Monoclinic In3AlGa2P3As3 from first principles

In3AlGa2P3As3 was modelled from InAlPAs (R3m; itself made from InAs by substitution) by replacing 66.7% of the Al by Ga in an ordered pattern.

The DFT code relaxed the cell in PBEsol, with the DFT code's soft PAW datasets, plane waves to 420 eV, Gaussian smearing of 0.02 eV. A copy was also relaxed with the machine-learned potential PET-OMAD-S.

Computing times, on virtual CPUs of a shared Intel Xeon (Granite Rapids) server
Method | k-points | One run
PBEsol | 4×4×4 | 3.3 min on 1 CPU
PET-OMAD-S | n/a | under 1 s on 1 CPU
One run is the wall time to compute the 12-atom cell from scratch, at fixed geometry with those k-points, plus any analysis of its bands, orbitals and charges, which differs between methods.

The formation energy's elemental references include orthorhombic P.

The crystal is monoclinic (Cm). Its primitive cell in extended XYZ format, in Å:
12
Lattice="-6.1033 -3.5238 -0.0004 0 7.0476 -0.0004 2.0337 -1.1742 -6.7014" pbc="T T T"
Ga -2.034 1.175 -0.795
Ga -4.069 -2.349 -0.795
Al 0 4.698 -0.785
P 0 0.003 -0.099
P -2.037 3.522 -0.1
P -4.066 -0.002 -0.099
As -2.036 1.174 -3.235
As -4.07 -2.347 -3.235
As 0.001 4.698 -3.222
In -4.073 2.35 -4.257
In -0.003 2.352 -4.257
In -2.029 -1.178 -4.256

Al has 1 As at 2.44 and 3 P at 2.45 Å; In has 3 As at 2.56 and 1 P at 2.54 Å; Ga has 1 As at 2.44 and 3 P at 2.45 Å.

At 0 K, PBEsol finds no imaginary vibration at the zone centre.

Property | PBEsol | PET-OMAD-S
Band gap (eV) | 0.20 | n/a
Formation energy (eV/atom) | −0.250 | −0.251
Volume per atom (Å³) | 24.02 | 24.07
Bulk modulus (GPa) | 67 | 64
Shear modulus (GPa) | 35 | 30

The PBEsol gap is so narrow that the bands may be crossed or inverted.